TaNbSb2 (Pc)

TaNbSb2 was modelled from TaNbP2 (Pc; itself made from NbP by substitution) by rearranging the Nb and Ta atoms into a pattern of space group Pc, then replacing P by N, then replacing N by Sb.

Structure relaxed by PBEsol in the program VASP. Relaxed separately: the machine-learned potential SevenNet-0+D3(BJ).

Computing times, on virtual CPUs of a shared server
Method | k-points | One run
PBEsol (VASP) | 5×5×5 | 3.5 min on 1 CPU
SCAN (VASP) | 5×5×5 | 13 min on 1 CPU
SevenNet-0+D3(BJ) | n/a | under 1 s on 1 CPU
One run is the wall time to compute the 8-atom cell from scratch, at fixed geometry with those k-points, plus any analysis of its bands, orbitals and charges, which differs between methods.

{"space_group": "Pc (No. 7)", "abc_angstrom": [5.24, 5.24, 6.567], "angles": [90, 113.5, 90], "sites": [["Sb", "2a", 0.0778, 0.1242, 0.66], ["Sb", "2a", 0.5804, 0.3743, 0.1599], ["Nb", "2a", 0.4984, 0.1259, 0.5015], ["Ta", "2a", 0.0024, 0.3761, 0.0034]]}

Ta has 6 Sb at 2.77 to 2.79 Å; Nb has 6 Sb at 2.77 to 2.79 Å.

Property | Method and value
Formation energy (eV/atom) | PBEsol gives −0.109, SevenNet-0+D3(BJ) gives −0.055
Volume per atom (Å³) | PBEsol gives 20.67, SevenNet-0+D3(BJ) gives 20.39
Bulk modulus (GPa) | PBEsol gives 143
Highest TO phonon at Γ (cm⁻¹) | PBEsol gives 255, SevenNet-0+D3(BJ) gives 236

It has no band gap in PBEsol.

At 0 K, PBEsol finds no imaginary vibration at the zone centre, though SevenNet-0+D3(BJ) finds almost no stiffness against one strain.